Computed properties of K2Au (P6/mmm)

K2Au was modelled from K2Ag (P6/mmm) by replacing Ag by Cu, then replacing Cu by Au.

How was it computed?
Structure relaxed by r2SCAN in our DFT code. Also run on that structure: RPA@r2SCAN (VASP). Relaxed separately: the hybrid HSE06 (our DFT code) and PBEsol (our DFT code).

Computing times, on virtual CPUs of a shared Intel Xeon server
Method | k-points | One run
r2SCAN (our DFT code) | 8×8×10 | 49 s on 1 CPU
r2SCAN (GPAW) | 8×8×10 | not given
PBEsol (our DFT code) | 8×8×10 | 29 s on 1 CPU
rMS-RPBEl (VASP) | 8×8×10 | not given
LAK (VASP) | 8×8×10 | not given
HSE06 (our DFT code) | 7×7×8 | 48 s on 4 CPUs
RPA@r2SCAN (VASP) | n/a | not given
One run is the wall time to compute the 3-atom cell from scratch, at fixed geometry with those k-points, plus any analysis of its bands, orbitals and charges, which differs between methods. The RPA's time for a cell covers about twenty starts of its program, on the primitive cell and several k-meshes, which count as one run.

A machine-learned potential finds that this structure, once disturbed, distorts and gains at least 184 meV per atom. The RPA's numerical error is about 5 meV per atom in a crystal with a clear gap and 15 in one without, or at times three times that, so it doesn't resolve smaller differences. The Fermi velocity is from interpolated bands, which at times puts it 10 to 20% too low. HSE06 tends to make a metal's bands too wide and its moments too large, so a GGA is often nearer to measurement. The density of states is a broadened average over interpolated bands, and can be 20% or more from the value at the Fermi level itself.

Where are the atoms?
Hexagonal, P6/mmm (No. 191), with a = 5.565 Å, c = 3.717 Å
K 2c (1/3, 2/3, 0)
Au 1b (0, 0, 1/2)

What does the calculation predict?
Property | r2SCAN | HSE06 | PBEsol | RPA@r2SCAN
Formation energy (eV/atom) | −0.040 | 0.023 | 0.051 | −0.001
Volume per atom (Å³) | 33.23 | 35.93 | 32.01 | n/a
Density of states at E_F (states/eV per atom) | 0.37 | 0.33 | 0.36 | n/a
Highest phonon at Γ (cm⁻¹) | n/a | 133 | 144 | n/a
Mean Fermi velocity (10⁵ m/s) | 6.4 | 7.7 | 6.7 | n/a

It has no band gap in r2SCAN. It has none in HSE06 either. LAK in the program VASP disagrees on the formation energy, giving −0.226 eV/atom.

What is known of its stability?
At 0 K, r2SCAN finds almost no stiffness against one strain.